Relaxed structures: NbSiC2

In NbSiC2, one Si atom in 9 (site 1 of 3) was replaced by P, Ga or Sb. All runs used one cell of 36 atoms, in which the atoms and the lattice relaxed.

NbSiC2 (P3m1), relaxed in r2SCAN (VASP):
{"group": "P3m1", "cell": {"a": 3.215, "c": 16.455}, "sites": [["C", "1a", 0, 0, 0.3902], ["C", "1a", 0, 0, 0.8722], ["C", "1b", "1/3", "2/3", 0.2056], ["C", "1b", "1/3", "2/3", 0.5394], ["C", "1c", "2/3", "1/3", 0.0549], ["C", "1c", "2/3", "1/3", 0.6895], ["Nb", "1a", 0, 0, 0.9991], ["Nb", "1b", "1/3", "2/3", 0.3372], ["Nb", "1c", "2/3", "1/3", 0.8229], ["Si", "1a", 0, 0, 0.5049], ["Si", "1b", "1/3", "2/3", 0.6579], ["Si", "1c", "2/3", "1/3", 0.1723]]}

P substituting for Si (site 1 of 3) in NbSiC2 (P3m1), 1 in 9, relaxed in r2SCAN (VASP):
{"group": "P31m", "cell": {"a": 5.535, "c": 16.567}, "sites": [["C", "1a", 0, 0, 0.4577], ["C", "1a", 0, 0, 0.7947], ["C", "2b", "1/3", "2/3", 0.4603], ["C", "2b", "1/3", "2/3", 0.7939], ["C", "3c", 0, 0.3308, 0.6086], ["C", "3c", 0, 0.3314, 0.126], ["C", "3c", 0, 0.6658, 0.9438], ["C", "3c", 0, 0.6823, 0.3133], ["Nb", "1a", 0, 0, 0.6648], ["Nb", "2b", "1/3", "2/3", 0.6627], ["Nb", "3c", 0, 0.3325, 0.0007], ["Nb", "3c", 0, 0.6651, 0.1767], ["P", "1a", 0, 0, 0.3457], ["Si", "2b", "1/3", "2/3", 0.3438], ["Si", "3c", 0, 0.3351, 0.4959], ["Si", "3c", 0, 0.6658, 0.8274]]}

P substituting for Si (site 1 of 3) in NbSiC2 (P3m1), 1 in 9, relaxed in PBE (VASP):
{"group": "P31m", "cell": {"a": 5.545, "c": 16.647}, "sites": [["C", "1a", 0, 0, 0.4575], ["C", "1a", 0, 0, 0.7944], ["C", "2b", "1/3", "2/3", 0.4602], ["C", "2b", "1/3", "2/3", 0.7936], ["C", "3c", 0, 0.3311, 0.6087], ["C", "3c", 0, 0.3318, 0.1261], ["C", "3c", 0, 0.6659, 0.9439], ["C", "3c", 0, 0.6819, 0.3127], ["Nb", "1a", 0, 0, 0.6649], ["Nb", "2b", "1/3", "2/3", 0.6632], ["Nb", "3c", 0, 0.3327, 0.0011], ["Nb", "3c", 0, 0.6656, 0.1768], ["P", "1a", 0, 0, 0.3454], ["Si", "2b", "1/3", "2/3", 0.3437], ["Si", "3c", 0, 0.335, 0.4957], ["Si", "3c", 0, 0.666, 0.8276]]}

Ga substituting for Si (site 1 of 3) in NbSiC2 (P3m1), 1 in 9, relaxed in r2SCAN (VASP):
{"group": "P31m", "cell": {"a": 5.61, "c": 16.369}, "sites": [["C", "1a", 0, 0, 0.4671], ["C", "1a", 0, 0, 0.7933], ["C", "2b", "1/3", "2/3", 0.4609], ["C", "2b", "1/3", "2/3", 0.7951], ["C", "3c", 0, 0.3348, 0.1283], ["C", "3c", 0, 0.3378, 0.6114], ["C", "3c", 0, 0.6398, 0.3068], ["C", "3c", 0, 0.668, 0.946], ["Ga", "1a", 0, 0, 0.3371], ["Nb", "1a", 0, 0, 0.6593], ["Nb", "2b", "1/3", "2/3", 0.6638], ["Nb", "3c", 0, 0.3353, 0.0006], ["Nb", "3c", 0, 0.6677, 0.1777], ["Si", "2b", "1/3", "2/3", 0.3413], ["Si", "3c", 0, 0.3338, 0.4954], ["Si", "3c", 0, 0.6685, 0.8278]]}

Ga substituting for Si (site 1 of 3) in NbSiC2 (P3m1), 1 in 9, relaxed in PBE (VASP):
{"group": "P31m", "cell": {"a": 5.623, "c": 16.451}, "sites": [["C", "1a", 0, 0, 0.4667], ["C", "1a", 0, 0, 0.7934], ["C", "2b", "1/3", "2/3", 0.4608], ["C", "2b", "1/3", "2/3", 0.7948], ["C", "3c", 0, 0.3351, 0.1284], ["C", "3c", 0, 0.3367, 0.6114], ["C", "3c", 0, 0.6391, 0.3062], ["C", "3c", 0, 0.6679, 0.9462], ["Ga", "1a", 0, 0, 0.3364], ["Nb", "1a", 0, 0, 0.6608], ["Nb", "2b", "1/3", "2/3", 0.6638], ["Nb", "3c", 0, 0.3352, 0.0011], ["Nb", "3c", 0, 0.668, 0.1776], ["Si", "2b", "1/3", "2/3", 0.3411], ["Si", "3c", 0, 0.3337, 0.4953], ["Si", "3c", 0, 0.668, 0.828]]}

Sb substituting for Si (site 1 of 3) in NbSiC2 (P3m1), 1 in 9, relaxed in r2SCAN (VASP):
{"group": "P31m", "cell": {"a": 5.603, "c": 16.623}, "sites": [["C", "1a", 0, 0, 0.4709], ["C", "1a", 0, 0, 0.7938], ["C", "2b", "1/3", "2/3", 0.4621], ["C", "2b", "1/3", "2/3", 0.7956], ["C", "3c", 0, 0.3347, 0.1237], ["C", "3c", 0, 0.3383, 0.6124], ["C", "3c", 0, 0.6291, 0.3074], ["C", "3c", 0, 0.6684, 0.944], ["Nb", "1a", 0, 0, 0.6612], ["Nb", "2b", "1/3", "2/3", 0.6666], ["Nb", "3c", 0, 0.3352, 0.999], ["Nb", "3c", 0, 0.6685, 0.1726], ["Sb", "1a", 0, 0, 0.3353], ["Si", "2b", "1/3", "2/3", 0.3455], ["Si", "3c", 0, 0.3372, 0.4999], ["Si", "3c", 0, 0.669, 0.8279]]}

Sb substituting for Si (site 1 of 3) in NbSiC2 (P3m1), 1 in 9, relaxed in PBE (VASP):
{"group": "P31m", "cell": {"a": 5.614, "c": 16.71}, "sites": [["C", "1a", 0, 0, 0.4716], ["C", "1a", 0, 0, 0.7936], ["C", "2b", "1/3", "2/3", 0.4618], ["C", "2b", "1/3", "2/3", 0.7953], ["C", "3c", 0, 0.3343, 0.1237], ["C", "3c", 0, 0.3381, 0.6126], ["C", "3c", 0, 0.6294, 0.3064], ["C", "3c", 0, 0.6684, 0.9442], ["Nb", "1a", 0, 0, 0.6621], ["Nb", "2b", "1/3", "2/3", 0.6669], ["Nb", "3c", 0, 0.3351, 0.9994], ["Nb", "3c", 0, 0.6679, 0.1724], ["Sb", "1a", 0, 0, 0.3363], ["Si", "2b", "1/3", "2/3", 0.3451], ["Si", "3c", 0, 0.3376, 0.4999], ["Si", "3c", 0, 0.6687, 0.828]]}
